BaCdMn2O6 (P-6m2)

This crystal was built from BaSrMn2O6 (P-6m2; itself made from BaMnO3 by substitution) by replacing Sr by Cd.

How was it computed?
VASP relaxed the cell in PBE, with PBE PAW potentials (O, Mn_pv, Cd, Ba_sv_GW), a 520 eV cutoff, Gaussian smearing of 0.1 eV. That geometry also served for r2SCAN (VASP). A copy was also relaxed with the machine-learned potential PET-OMat-S.

Computing times, on virtual CPUs of a shared server
Method | k-points | One run
PBE (VASP) | 7×7×6 | 2.6 min on 2 CPUs
r2SCAN (VASP) | 7×7×6 | 3.7 min on 4 CPUs
PET-OMat-S | n/a | under 1 s on 1 CPU
One run is the wall time to compute the 10-atom cell from scratch, at fixed geometry with those k-points, plus any analysis of its bands, orbitals and charges, which differs between methods.

A machine-learned potential finds that this structure, once disturbed, distorts and gains at least 103 meV per atom. The density of states is a broadened average over interpolated bands, and can be 20% or more from the value at the Fermi level itself. The orbitals' densities at the program's own Fermi level add up to more than the PBE density of states. Two such values in three are over 10% too low, and some by half. The formation energy's elemental references include antiferromagnetic fcc Mn. The spins were started parallel, and another order may lie lower.

Where are the atoms?
The crystal is hexagonal (P-6m2). Its primitive cell in extended XYZ format, in Å:
10
Lattice="5.5409 0 0 -2.7705 4.7986 0 0 0 4.9232" pbc="T T T"
O 2.77 3.333 2.462
O -1.504 4.067 0
O 1.504 4.067 0
O 1.27 0.733 2.462
O 0 1.463 0
O 4.271 0.733 2.462
Mn 0 0 1.226
Mn 0 0 3.698
Cd 0 3.199 2.462
Ba 2.77 1.6 0

What does the calculation predict?
Property | Method and value
Band gap (eV) | PBE gives 0.00, r2SCAN gives 0.79
Formation energy (eV/atom) | PBE gives −1.709
Spin moment per atom (μB) | PBE gives 0.60, r2SCAN gives 0.60
Volume per atom (Å³) | PBE gives 13.09, PET-OMat-S gives 13.40
Density of states at E_F (states/eV per atom) | PBE gives 0.04

It has no band gap in PBE, and the states at the Fermi level are mainly Mn d and O p.

What is known of its stability?
At 0 K, PET-OMat-S finds it unstable, with imaginary vibration at the zone centre (down to 253i cm⁻¹).